Relaxed structures: MgZn2O3

Shear strain was applied to MgZn2O3 between [001] and [100]. The strain is the decrease of the right angle between them, in hundredths of a radian. Indices refer to the conventional cell of the ordered crystal (Imm2). On the cubic axes of the simpler crystal in which Mg and Zn aren't told apart, [001] is of the type <100> and [100] is of the type <110>. Only the atoms relaxed in the strained cells.

MgZn2O3 (Imm2), +1.8% shear strain between [001] and [100], relaxed in PBE (VASP):
{"group": "Cm", "cell": {"a": 5.599, "b": 9.798, "c": 3.278, "beta": 124.8}, "sites": [["Mg", "2a", 0.3217, 0, 0.9872], ["O", "2a", 0.08, 0, 0.2503], ["O", "4b", 0.073, 0.3351, 0.2439], ["Zn", "4b", 0.3261, 0.3336, 0.9916]]}

MgZn2O3 (Imm2), +3.6% shear strain between [001] and [100], relaxed in PBE (VASP):
{"group": "Cm", "cell": {"a": 5.551, "b": 9.798, "c": 3.279, "beta": 124.11}, "sites": [["Mg", "2a", 0.3218, 0, 0.9847], ["O", "2a", 0.0798, 0, 0.2523], ["O", "4b", 0.0729, 0.3351, 0.2467], ["Zn", "4b", 0.3262, 0.3335, 0.9891]]}

MgZn2O3 (Imm2), +5.4% shear strain between [001] and [100], relaxed in PBE (VASP):
{"group": "Cm", "cell": {"a": 5.503, "b": 9.798, "c": 3.279, "beta": 123.42}, "sites": [["Mg", "2a", 0.322, 0, 0.9822], ["O", "2a", 0.0796, 0, 0.2542], ["O", "4b", 0.0728, 0.3351, 0.2495], ["Zn", "4b", 0.3264, 0.3335, 0.9867]]}
